Crystal record: LiCrTiO4 (Imma)

The starting structure is that of LiV2O4 (Imma), with V replaced by equal parts of Ti and Cr in one ordered arrangement.

Method
The geometry is from PBEsol (VASP, 520 eV cutoff) under symmetry constraints. Values from the machine-learned potential MACE-MPA-0 follow a separate relaxation.

Computing times, on virtual CPUs of a shared server
Method | k-points | One run
PBEsol (VASP) | 6×6×6 | 3.5 min on 8 CPUs
MACE-MPA-0 | n/a | under 1 s on 1 CPU
One run is the wall time to compute the 14-atom cell from scratch, at fixed geometry with those k-points, plus any analysis of its bands, orbitals and charges, which differs between methods.

Bulk LiCrTiO4 was computed with one antiparallel order, which can lower its symmetry. At its relaxed geometry under PBEsol, the parallel order ends about 85 meV per magnetic atom higher, and no other order was tried.

Structure
The crystal is orthorhombic (Imma). Its primitive cell in POSCAR format:
LiCrTiO4
1.0
4.1108 -2.8907 -2.953
4.1107 2.8907 2.953
-4.1107 -2.8907 2.953
Li O Ti Cr
2 8 2 2
Direct
0.1278 0.8778 0.25
0.8722 0.1222 0.75
0.2834 0.2594 0.024
0.7354 0.2594 0.476
0.7166 0.7406 0.976
0.2646 0.7406 0.524
0.2631 0.7395 0.9764
0.7369 0.7134 0.4764
0.7369 0.2605 0.0236
0.2631 0.2866 0.5236
0.5 0 0
0.5 0.5 0.5
0.5 0.5 0
0 0.5 0.5

Properties
Property | Method and value
Band gap (eV) | PBEsol gives 0.95
Formation energy (eV/atom) | PBEsol gives −2.590
Volume per atom (Å³) | PBEsol gives 10.03, MACE-MPA-0 gives 10.72
Bulk modulus (GPa) | MACE-MPA-0 gives 109

In PBEsol the gap is indirect; the valence edge is mainly Cr d and O p; the conduction edge is mainly Ti d and Cr d. The force field rigid-ion Morse disagrees on the bulk modulus, giving 144 GPa.

Experiment
A sample of this composition has been made, with a cell that fits Fd-3m (Song et al., 2017).

Stability
At 0 K, MACE-MPA-0 finds it unstable, with imaginary vibration at the zone centre (down to 93i cm⁻¹).